Relaxed structures: HfPtS2Se2

In HfPtS2Se2, one Hf atom in 4 was replaced by Al, Ta or Bi. All runs used one cell of 24 atoms, in which the atoms and the lattice relaxed.

Al substituting for Hf in HfPtS2Se2 (Imm2), 1 in 4, relaxed in PBE:
24
Lattice="0 7.322 -0.0228 7.4628 0 0 0 0.0307 -9.924" pbc="T T T"
Se 0 5.394 -8.777
Se 0 2.093 -8.726
Pt 1.896 3.745 -8.714
Pt 5.567 3.745 -8.714
S 3.731 2.105 -8.533
S 3.731 5.376 -8.481
Se 1.848 0.101 -6.291
Se 5.615 0.101 -6.291
S 1.739 3.687 -6.292
S 5.724 3.687 -6.292
Al 0 2.015 -6.187
Hf 0 5.553 -5.951
Se 3.731 1.611 -3.879
S 0 1.569 -3.839
Se 3.731 5.608 -3.824
Pt 1.825 7.276 -3.802
Pt 5.638 7.276 -3.802
S 0 5.653 -3.505
Se 1.831 3.624 -1.367
Se 5.632 3.624 -1.367
S 1.952 7.278 -1.33
S 5.511 7.278 -1.33
Hf 3.731 1.729 -1.07
Hf 3.731 5.429 -1.02

Ta substituting for Hf in HfPtS2Se2 (Imm2), 1 in 4, relaxed in PBE:
24
Lattice="0 7.3244 0.0933 7.5063 0 0 0 -0.1264 -9.881" pbc="T T T"
Se 0 5.282 -8.795
Se 0 1.875 -8.581
Pt 1.893 3.576 -8.593
Pt 5.613 3.576 -8.593
S 3.753 1.96 -8.405
S 3.753 5.221 -8.333
Se 1.884 7.188 -6.261
Se 5.623 7.188 -6.261
Hf 0 5.047 -6.163
S 1.766 3.35 -6.149
S 5.74 3.35 -6.149
Ta 0 1.436 -5.868
Pt 1.821 0.073 -3.795
Pt 5.685 0.073 -3.795
Se 3.753 1.717 -3.791
Se 3.753 5.749 -3.716
S 0 5.763 -3.694
S 0 1.727 -3.539
S 1.978 0.043 -1.32
S 5.529 0.043 -1.32
Se 1.858 3.716 -1.277
Se 5.649 3.716 -1.277
Hf 3.753 1.839 -0.985
Hf 3.753 5.546 -0.886

Bi substituting for Hf in HfPtS2Se2 (Imm2), 1 in 4, relaxed in PBE:
24
Lattice="0 7.5962 -0.2078 7.4757 0 0 0 0.2804 -10.154" pbc="T T T"
Se 0 2.415 -9.211
Pt 1.905 4.059 -9.063
Pt 5.571 4.059 -9.063
Se 0 5.713 -9.068
S 3.738 5.673 -9.087
S 3.738 2.406 -8.801
S 1.84 4.138 -6.636
S 5.635 4.138 -6.636
Se 1.964 7.629 -6.511
Se 5.511 7.629 -6.511
Bi 0 2.108 -6.377
Hf 0 5.872 -6.219
Se 3.738 5.847 -4.106
Pt 1.84 7.561 -3.97
Pt 5.635 7.561 -3.97
Se 3.738 1.639 -3.851
S 0 5.918 -3.75
S 0 1.527 -3.639
Se 1.86 3.91 -1.472
Se 5.615 3.91 -1.472
Hf 3.738 5.999 -1.45
S 1.962 0.142 -1.298
S 5.513 0.142 -1.298
Hf 3.738 2.121 -1.091
